Relaxed structures: BaY2O2

In BaY2O2, every Y atom was replaced by Sc or La. Each began in the structure of BaY2O2, and the atoms and the lattice relaxed within its symmetry.

BaY2O2 (I4/mmm), relaxed in LDA (Quantum ESPRESSO):
{"group": "I4/mmm", "cell": {"a": 3.904, "c": 17.673}, "sites": [["Ba", "2a", 0, 0, 0], ["O", "4d", 0, 0.5, 0.25], ["Y", "4e", 0, 0, 0.3078]]}

BaY2O2 (I4/mmm), relaxed in LAK (VASP):
{"group": "I4/mmm", "cell": {"a": 4.022, "c": 18.601}, "sites": [["Ba", "2a", 0, 0, 0], ["O", "4d", 0, 0.5, 0.25], ["Y", "4e", 0, 0, 0.3054]]}

BaY2O2 (I4/mmm), relaxed in r2SCAN-L (VASP):
{"group": "I4/mmm", "cell": {"a": 3.977, "c": 18.135}, "sites": [["Ba", "2a", 0, 0, 0], ["O", "4d", 0, 0.5, 0.25], ["Y", "4e", 0, 0, 0.3067]]}

BaY2O2 (I4/mmm), relaxed in HISS (our DFT code):
{"group": "I4/mmm", "cell": {"a": 3.974, "c": 18.423}, "sites": [["Ba", "2a", 0, 0, 0], ["O", "4d", 0, 0.5, 0.25], ["Y", "4e", 0, 0, 0.3054]]}

BaY2O2 (I4/mmm), relaxed in HSE06 (our DFT code):
{"group": "I4/mmm", "cell": {"a": 3.979, "c": 18.344}, "sites": [["Ba", "2a", 0, 0, 0], ["O", "4d", 0, 0.5, 0.25], ["Y", "4e", 0, 0, 0.3055]]}

BaY2O2 (I4/mmm), relaxed in BLYP (SIESTA):
{"group": "I4/mmm", "cell": {"a": 4.07, "c": 17.722}, "sites": [["Ba", "2a", 0, 0, 0], ["O", "4d", 0, 0.5, 0.25], ["Y", "4e", 0, 0, 0.3074]]}

BaSc2O2 (I4/mmm), relaxed in PBEsol (our DFT code):
{"group": "I4/mmm", "cell": {"a": 3.799, "c": 16.352}, "sites": [["Ba", "2a", 0, 0, 0], ["O", "4d", 0, 0.5, 0.25], ["Sc", "4e", 0, 0, 0.3003]]}

BaSc2O2 (I4/mmm), relaxed in LDA (Quantum ESPRESSO):
{"group": "I4/mmm", "cell": {"a": 3.772, "c": 15.928}, "sites": [["Ba", "2a", 0, 0, 0], ["O", "4d", 0, 0.5, 0.25], ["Sc", "4e", 0, 0, 0.3006]]}

BaSc2O2 (I4/mmm), relaxed in LAK (VASP):
{"group": "I4/mmm", "cell": {"a": 3.874, "c": 17.009}, "sites": [["Ba", "2a", 0, 0, 0], ["O", "4d", 0, 0.5, 0.25], ["Sc", "4e", 0, 0, 0.2994]]}

BaSc2O2 (I4/mmm), relaxed in r2SCAN-L (VASP):
{"group": "I4/mmm", "cell": {"a": 3.834, "c": 16.568}, "sites": [["Ba", "2a", 0, 0, 0], ["O", "4d", 0, 0.5, 0.25], ["Sc", "4e", 0, 0, 0.3001]]}

BaSc2O2 (I4/mmm), relaxed in HISS (our DFT code):
{"group": "I4/mmm", "cell": {"a": 3.805, "c": 16.871}, "sites": [["Ba", "2a", 0, 0, 0], ["O", "4d", 0, 0.5, 0.25], ["Sc", "4e", 0, 0, 0.2998]]}

BaSc2O2 (I4/mmm), relaxed in HSE06 (our DFT code):
{"group": "I4/mmm", "cell": {"a": 3.818, "c": 16.789}, "sites": [["Ba", "2a", 0, 0, 0], ["O", "4d", 0, 0.5, 0.25], ["Sc", "4e", 0, 0, 0.2995]]}

BaSc2O2 (I4/mmm), relaxed in BLYP (SIESTA):
{"group": "I4/mmm", "cell": {"a": 3.929, "c": 16.21}, "sites": [["Ba", "2a", 0, 0, 0], ["O", "4d", 0, 0.5, 0.25], ["Sc", "4e", 0, 0, 0.2993]]}

BaLa2O2 (I4/mmm), relaxed in LDA (Quantum ESPRESSO):
{"group": "I4/mmm", "cell": {"a": 4.115, "c": 18.688}, "sites": [["Ba", "2a", 0, 0, 0], ["La", "4e", 0, 0, 0.3104], ["O", "4d", 0, 0.5, 0.25]]}

BaLa2O2 (I4/mmm), relaxed in LAK (VASP):
{"group": "I4/mmm", "cell": {"a": 4.236, "c": 20.087}, "sites": [["Ba", "2a", 0, 0, 0], ["La", "4e", 0, 0, 0.3071], ["O", "4d", 0, 0.5, 0.25]]}

BaLa2O2 (I4/mmm), relaxed in HISS (our DFT code):
{"group": "I4/mmm", "cell": {"a": 4.187, "c": 19.849}, "sites": [["Ba", "2a", 0, 0, 0], ["La", "4e", 0, 0, 0.3072], ["O", "4d", 0, 0.5, 0.25]]}

BaLa2O2 (I4/mmm), relaxed in HSE06 (our DFT code):
{"group": "I4/mmm", "cell": {"a": 4.188, "c": 19.767}, "sites": [["Ba", "2a", 0, 0, 0], ["La", "4e", 0, 0, 0.3074], ["O", "4d", 0, 0.5, 0.25]]}

BaLa2O2 (I4/mmm), relaxed in BLYP (SIESTA) (doubtful: it relaxed to a cell whose proportions differ from the given one's by over 8%):
{"group": "I4/mmm", "cell": {"a": 4.292, "c": 18.71}, "sites": [["Ba", "2a", 0, 0, 0], ["La", "4e", 0, 0, 0.3109], ["O", "4d", 0, 0.5, 0.25]]}

BaLa2O2 (I4/mmm), held on the lattice of BaY2O2, relaxed in r2SCAN (our DFT code):
{"group": "I4/mmm", "cell": {"a": 3.979, "c": 18.407}, "sites": [["Ba", "2a", 0, 0, 0], ["La", "4e", 0, 0, 0.3163], ["O", "4d", 0, 0.5, 0.25]]}

BaLa2O2 (I4/mmm), held on the lattice of BaY2O2, relaxed in PBEsol (our DFT code):
{"group": "I4/mmm", "cell": {"a": 3.944, "c": 17.949}, "sites": [["Ba", "2a", 0, 0, 0], ["La", "4e", 0, 0, 0.3181], ["O", "4d", 0, 0.5, 0.25]]}

BaLa2O2 (I4/mmm), held on the lattice of BaY2O2, relaxed in LDA (Quantum ESPRESSO):
{"group": "I4/mmm", "cell": {"a": 3.904, "c": 17.674}, "sites": [["Ba", "2a", 0, 0, 0], ["La", "4e", 0, 0, 0.3196], ["O", "4d", 0, 0.5, 0.25]]}

BaLa2O2 (I4/mmm), held on the lattice of BaY2O2, relaxed in LAK (VASP):
{"group": "I4/mmm", "cell": {"a": 4.022, "c": 18.603}, "sites": [["Ba", "2a", 0, 0, 0], ["La", "4e", 0, 0, 0.3156], ["O", "4d", 0, 0.5, 0.25]]}

BaLa2O2 (I4/mmm), held on the lattice of BaY2O2, relaxed in r2SCAN-L (VASP):
{"group": "I4/mmm", "cell": {"a": 3.977, "c": 18.136}, "sites": [["Ba", "2a", 0, 0, 0], ["La", "4e", 0, 0, 0.3175], ["O", "4d", 0, 0.5, 0.25]]}

BaLa2O2 (I4/mmm), held on the lattice of BaY2O2, relaxed in HISS (our DFT code):
{"group": "I4/mmm", "cell": {"a": 3.974, "c": 18.42}, "sites": [["Ba", "2a", 0, 0, 0], ["La", "4e", 0, 0, 0.3155], ["O", "4d", 0, 0.5, 0.25]]}

BaLa2O2 (I4/mmm), held on the lattice of BaY2O2, relaxed in HSE06 (our DFT code):
{"group": "I4/mmm", "cell": {"a": 3.979, "c": 18.344}, "sites": [["Ba", "2a", 0, 0, 0], ["La", "4e", 0, 0, 0.3157], ["O", "4d", 0, 0.5, 0.25]]}

BaLa2O2 (I4/mmm), held on the lattice of BaY2O2, relaxed in BLYP (SIESTA):
{"group": "I4/mmm", "cell": {"a": 4.07, "c": 17.723}, "sites": [["Ba", "2a", 0, 0, 0], ["La", "4e", 0, 0, 0.3197], ["O", "4d", 0, 0.5, 0.25]]}
